Triclinic Sn3GeS6Se2 from first principles

Sn3GeS6Se2 was derived from Sn2S3Se (C2; itself made from SnS2 by substitution) by replacing 25% of the Sn by Ge in an ordered pattern.

Structure relaxed by r2SCAN in our DFT code. Also run on that structure: the hybrid PBE0@PBE (GPAW). Relaxed separately: PBEsol (our DFT code).

Computing times, on virtual CPUs of a shared Intel Xeon (Granite Rapids) server
Method | k-points | One run
r2SCAN (our DFT code) | 4×4×3 | 2.2 min on 2 CPUs
PBEsol (our DFT code) | 4×4×3 | 2.8 min on 1 CPU
r2SCAN+D3(BJ) (our DFT code) | 4×4×3 | 87 s on 1 CPU
PBE0@PBE (GPAW) | 2×2×2 | not given
One run is the wall time to compute the 12-atom cell from scratch, at fixed geometry with those k-points, plus any analysis of its bands, orbitals and charges, which differs between methods.

The formation energy's elemental references include the S8 molecule.

The crystal is triclinic (P1). Its primitive cell in POSCAR format:
Sn3GeS6Se2
1.0
-2.6154 -2.9466 -5.0164
-5.7719 2.947 0.0844
3.1697 5.9208 -5.1239
S Se Ge Sn
6 2 1 3
Direct
0.5691 0.9306 0.7092
0.0713 0.4403 0.1874
0.5704 0.4467 0.4413
0.031 0.9441 0.9342
0.557 0.9371 0.159
0.0705 0.4412 0.683
0.5653 0.4152 0.949
0.063 0.952 0.4417
0.6834 0.0531 0.9368
0.194 0.564 0.4374
0.6944 0.5577 0.695
0.1807 0.068 0.1759

Property | Method and value
Band gap (eV) | r2SCAN gives 2.21, PBE0@PBE gives 3.49, PBEsol gives 1.61
Formation energy (eV/atom) | r2SCAN gives −0.415, PBEsol gives −0.310
Volume per atom (Å³) | r2SCAN gives 28.79, PBEsol gives 27.54
Mean static permittivity | r2SCAN gives 8.7, PBEsol gives 10.5
Bulk modulus (GPa) | PBEsol gives 14

In r2SCAN the gap is direct in this ordered cell; the valence edge is mainly Se p and S p; the conduction edge is mainly Sn s and S p.

At 0 K, r2SCAN finds no imaginary vibration at the zone centre.